Relaxed structures from a DFT study of Be on Ga's site in Ga2O3 (C2/m)

They can include metastable forms and reference structures, such as a clean host or a free molecule. Learned potentials proposed many of the starting structures, and made any amorphous part.

A periodic cell (BeGa31O48, charge +2, net moment 1 μB), relaxed in DD-RSH-CAM:
80
Lattice="7.5168 1.5199 -5.6385 -6.1282 7.5993 -0.0024 4.7396 7.5993 5.6432" pbc="T T T"
O 3.473 6.066 -5.264
Ga 5.214 3.037 -4.651
Ga 5.372 6.064 -4.62
O 7.452 2.913 -4.38
Be 2.303 9.185 -4.332
Ga 2.248 6.08 -3.907
O 1.524 7.841 -3.902
O 5.08 1.541 -3.45
O 5.086 4.517 -3.461
O 5.046 7.576 -3.463
O 2.208 8.598 -2.85
O 2.476 3.005 -2.216
O 8.618 7.623 -2.186
O 2.575 5.985 -2.137
O 2.499 12.163 -2.143
Ga 5.431 4.557 -1.661
Ga 5.419 7.6 -1.678
Ga -0.629 9.106 -1.664
Ga 5.413 10.66 -1.682
Ga -0.677 6.072 -1.639
Ga 5.419 13.694 -1.627
O 0.288 4.547 -1.368
O 6.392 6.082 -1.351
O 6.373 9.134 -1.371
O 0.352 10.643 -1.43
O 6.39 12.169 -1.355
O 0.313 7.575 -1.33
Ga 2.237 1.492 -1.059
Ga 8.262 9.157 -1.079
Ga 2.201 4.487 -1.024
Ga 8.287 6.142 -1.029
Ga 2.173 7.473 -1.005
Ga 2.122 10.831 -0.802
O 4.102 4.534 -0.356
O -2.03 6.067 -0.378
O 4.023 7.667 -0.434
O -2.001 9.123 -0.404
O 4.027 10.656 -0.413
O 10.174 9.114 -0.341
O 4.066 13.747 -0.323
O -4.048 7.623 0.316
O 2.019 9.16 0.271
O 2.083 3.038 0.371
O 2.049 6.069 0.409
O 8.077 7.63 0.373
O 8.121 10.642 0.366
O 2.033 12.253 0.456
Ga -2.187 7.593 1.031
Ga 3.915 9.139 1.002
Ga -2.16 10.631 1.024
Ga 3.732 15.252 1.035
Ga 3.893 6.058 1.083
Ga 3.977 12.24 1.089
O -0.257 10.655 1.331
O -0.236 4.518 1.371
O 5.778 6.095 1.375
O -0.276 7.604 1.36
O 5.791 9.159 1.353
O 5.876 12.252 1.376
Ga 0.689 9.124 1.644
Ga 0.828 3.075 1.708
Ga 0.673 6.081 1.675
Ga 6.722 7.626 1.66
Ga 6.766 10.671 1.657
Ga 0.638 12.2 1.71
O 3.606 4.542 2.231
O 3.617 7.631 2.206
O -2.523 9.119 2.179
O 3.642 10.673 2.181
O 3.692 13.769 2.211
O 1.111 9.144 3.425
O 1.083 15.192 3.41
O 1.094 12.186 3.464
Ga 4.021 7.602 3.998
Ga 4.048 10.633 3.974
O 4.987 9.113 4.43
O -1.145 13.693 4.409
Ga 0.784 10.66 4.594
Ga 0.812 13.7 4.614
O 2.696 10.605 5.269

A periodic cell (BeGa31O48, charge +3), relaxed in HSE06:
80
Lattice="7.5168 1.5199 -5.6385 -6.1282 7.5993 -0.0024 4.7396 7.5993 5.6432" pbc="T T T"
O 3.475 6.1 -5.346
Ga 5.389 6.082 -4.706
Ga 5.15 3.011 -4.634
O 7.094 3.02 -4.133
Ga 8.266 4.523 -3.907
Ga 2.681 5.606 -3.811
Be 3.584 9.54 -3.786
O 1.302 9.352 -3.561
O 4.863 1.496 -3.461
O 4.657 4.634 -3.454
O 4.976 7.626 -3.528
O 2.421 9.501 -2.737
O 2.517 2.957 -2.189
O 8.664 7.573 -2.157
O 2.544 12.191 -2.15
O 2.51 6.044 -2.103
Ga 5.318 4.573 -1.682
Ga -0.571 6.059 -1.732
Ga 5.397 7.595 -1.727
Ga -0.66 9.137 -1.735
Ga 5.419 10.617 -1.653
Ga 5.404 13.649 -1.618
O 0.375 7.629 -1.469
O 6.342 6.061 -1.42
O 6.4 9.102 -1.43
O 0.257 10.694 -1.424
O 6.402 12.123 -1.404
O 0.296 4.501 -1.345
Ga 8.275 9.117 -1.081
Ga 2.173 1.436 -1.04
Ga 2.168 4.44 -0.994
Ga 8.247 6.08 -1.012
Ga 2.149 7.456 -0.861
Ga 2.122 10.767 -0.942
O -1.939 6.022 -0.46
O 4.01 7.684 -0.469
O -1.955 9.097 -0.383
O 4.045 10.64 -0.401
O 4.034 4.501 -0.335
O 10.167 9.063 -0.321
O 4.074 13.69 -0.315
O 2.003 9.134 0.251
O 8.086 10.601 0.328
O 2.03 2.936 0.406
O 2.027 6.006 0.43
O -3.954 7.612 0.365
O 8.025 7.55 0.355
O 2.01 12.183 0.407
Ga -1.965 7.501 0.771
Ga 3.902 9.104 1.008
Ga -2.192 10.587 1.014
Ga 4.012 12.182 1.038
Ga 3.676 15.203 0.993
Ga 3.874 5.987 1.143
O -0.189 7.551 1.331
O 5.774 9.048 1.337
O -0.291 4.475 1.409
O 5.754 6.007 1.364
O -0.316 10.571 1.393
O 5.967 12.147 1.406
Ga 0.696 5.998 1.734
Ga 6.709 7.525 1.679
Ga 0.736 9.099 1.652
Ga 6.763 10.513 1.679
Ga 0.648 12.118 1.675
O 3.548 4.457 2.243
O 3.557 7.574 2.196
O -2.685 8.94 2.201
O 3.625 10.649 2.169
O 3.727 13.728 2.16
O 1.2 9.1 3.417
O 1.134 12.151 3.432
O 1.102 15.141 3.428
Ga 4.001 7.568 4.004
Ga 4.031 10.593 3.963
O 4.99 9.075 4.32
O -1.157 13.655 4.385
Ga 0.794 10.623 4.529
Ga 0.763 13.669 4.6
O 2.701 10.582 5.309

A periodic cell (BeGa31O48, charge +3), relaxed in DD-RSH-CAM:
80
Lattice="7.5168 1.5199 -5.6385 -6.1282 7.5993 -0.0024 4.7396 7.5993 5.6432" pbc="T T T"
O 3.498 6.103 -5.316
Ga 5.173 3.008 -4.651
Ga 5.384 6.056 -4.744
O 7.145 2.996 -4.14
Ga 8.272 4.505 -3.906
Ga 2.657 5.612 -3.806
Be 3.718 9.173 -3.721
O 4.906 1.499 -3.482
O 4.711 4.65 -3.462
O 4.772 7.817 -3.459
O 1.326 9.372 -3.5
O 2.474 9.487 -2.743
O 2.487 2.953 -2.192
O 8.617 7.58 -2.158
O 2.504 6.035 -2.097
O 2.512 12.209 -2.149
Ga -0.623 9.152 -1.759
Ga 5.332 4.584 -1.681
Ga -0.565 6.052 -1.727
Ga 5.366 7.63 -1.7
Ga 5.409 10.625 -1.696
Ga 5.398 13.653 -1.62
O 6.316 6.099 -1.44
O 0.367 7.623 -1.442
O 6.385 9.116 -1.404
O 0.276 10.707 -1.434
O 6.386 12.128 -1.396
O 0.298 4.5 -1.346
Ga 8.26 9.125 -1.086
Ga 2.163 1.437 -1.024
Ga 2.175 4.431 -0.988
Ga 8.225 6.088 -1.017
Ga 2.143 10.77 -0.954
Ga 2.141 7.444 -0.838
O -1.909 6.019 -0.421
O 3.996 7.658 -0.431
O -1.941 9.121 -0.43
O 4.045 10.639 -0.418
O 4.039 4.505 -0.344
O 10.147 9.061 -0.34
O 4.056 13.69 -0.326
O -3.91 7.587 0.344
O 2.007 9.132 0.264
O 8.101 10.61 0.336
O 2.032 2.956 0.4
O 2.021 6.001 0.438
O 8.018 7.546 0.364
O 2.007 12.178 0.406
Ga -1.933 7.576 0.705
Ga 3.903 9.105 1.013
Ga -2.202 10.586 1.024
Ga 4.01 12.186 1.026
Ga 3.656 15.198 0.982
Ga 3.885 5.991 1.13
O -0.194 7.548 1.337
O 5.774 9.049 1.335
O -0.317 4.477 1.426
O 5.761 6.004 1.36
O -0.316 10.578 1.379
O 5.975 12.142 1.398
Ga 0.724 9.104 1.642
Ga 0.688 5.994 1.729
Ga 6.695 7.525 1.684
Ga 6.768 10.51 1.67
Ga 0.645 12.117 1.681
O 3.57 4.468 2.238
O 3.579 7.569 2.201
O -2.65 8.934 2.159
O 3.648 10.655 2.161
O 3.755 13.732 2.159
O 1.15 9.106 3.413
O 1.098 12.157 3.45
O 1.075 15.142 3.43
Ga 4 7.565 4.007
Ga 4.049 10.591 3.951
O 4.984 9.071 4.322
O -1.169 13.654 4.398
Ga 0.777 10.618 4.529
Ga 0.748 13.684 4.619
O 2.704 10.571 5.285
